Tetragonal K2CuAuBr6 from first principles

K2CuAuBr6 was derived from K2CuAuCl6 (I4/mmm) by replacing Cl by Br.

The geometry is from r2SCAN (VASP, 520 eV cutoff) under symmetry constraints. Single-point runs followed with the hybrid HSE06 (VASP). Values from PBEsol (VASP) follow a separate relaxation.

Computing times, on virtual CPUs of a shared Intel Xeon server
Method | k-points | One run
r2SCAN (VASP) | 7×7×7 | not given
PBEsol (VASP) | 7×7×7 | not given
rSCAN (GPAW) | 7×7×7 | 19 min on 8 CPUs
HSE06 (VASP) | 4×4×4 | not given
PBEsol+DMFT (w2dynamics) | 6×6×6 | not given
One run is the wall time to compute the 10-atom cell from scratch, at fixed geometry with those k-points, plus any analysis of its bands, orbitals and charges, which differs between methods. DMFT's k-points and times are for primitive cells, which can have fewer atoms, and one run covers its bands and all the iterations of its loop.

A machine-learned potential finds that this structure, once disturbed, distorts and gains at least 19 meV per atom. The formation energy's elemental references include the Br2 molecule. Optical values are for the mean permittivity over polarisations, from direct transitions, broadened by 0.1 eV or more, and lack excitons, local fields and phonons. They have a k-mesh of their own (10×10×10), which can leave them a few per cent off. For HSE06 they come from the transitions of r2SCAN, all moved by the difference between the direct gaps, which can jump by a few tenths of an eV where that gap changes its k-point or its bands. The onset of absorption is not the band gap. In tests on known crystals, it was typically 23% too low in PBEsol and 8% too low in r2SCAN, but 9% too high with the hybrid HSE06. A review of the runs doubts the reflectance at 589 nm, as the result may have an error that comes from the set-up or the analysis.

The crystal is tetragonal (I4/mmm). Its primitive cell in POSCAR format:
K2CuAuBr6
1.0
-3.7292 3.7292 5.5252
3.7292 -3.7292 5.5252
3.7292 3.7292 -5.5252
Br K Cu Au
6 2 1 1
Direct
0.2097 0.2097 0
0.7903 0.7903 0
0.2631 0.2631 0.5262
0.7369 0.7369 0.4738
0.2631 0.7369 0
0.7369 0.2631 0
0.75 0.25 0.5
0.25 0.75 0.5
0 0 0
0.5 0.5 0

Property | r2SCAN | HSE06 | PBEsol
Band gap (eV) | 0.36 | 0.77 | 0.28
Formation energy (eV/atom) | −1.105 | n/a | −0.978
Volume per atom (Å³) | 30.74 | n/a | 29.52
Onset of strong absorption (10 per μm), in eV | 0.60 | 0.84 | 0.69
Reflectance at 589 nm (%) | 21.0 | 32.9 | 21.2

In r2SCAN the gap is indirect; the valence edge is mainly Cu d and Br p; the conduction edge is mainly Br p and Au d. LDA in the program GPAW disagrees on the band gap, giving 0.00 eV. Dynamical mean-field theory (PBEsol+DMFT in w2dynamics; U = 9.4 eV and J = 0.98 eV on Cu d; a static U of 3 eV on Br p) describes the paramagnet at 600 K. Such results depend on U and J, and a gap is typically 0.6 eV off. The paramagnet is an insulator, whose states are 5% Cu d just below the gap and 2% just above. It has a gap of about 1.1 eV and no large unscreened d moment.

At 0 K, the machine-learned potential PET-MAD-S 1.6 finds it unstable, with imaginary vibration at the zone centre (down to 38i cm⁻¹).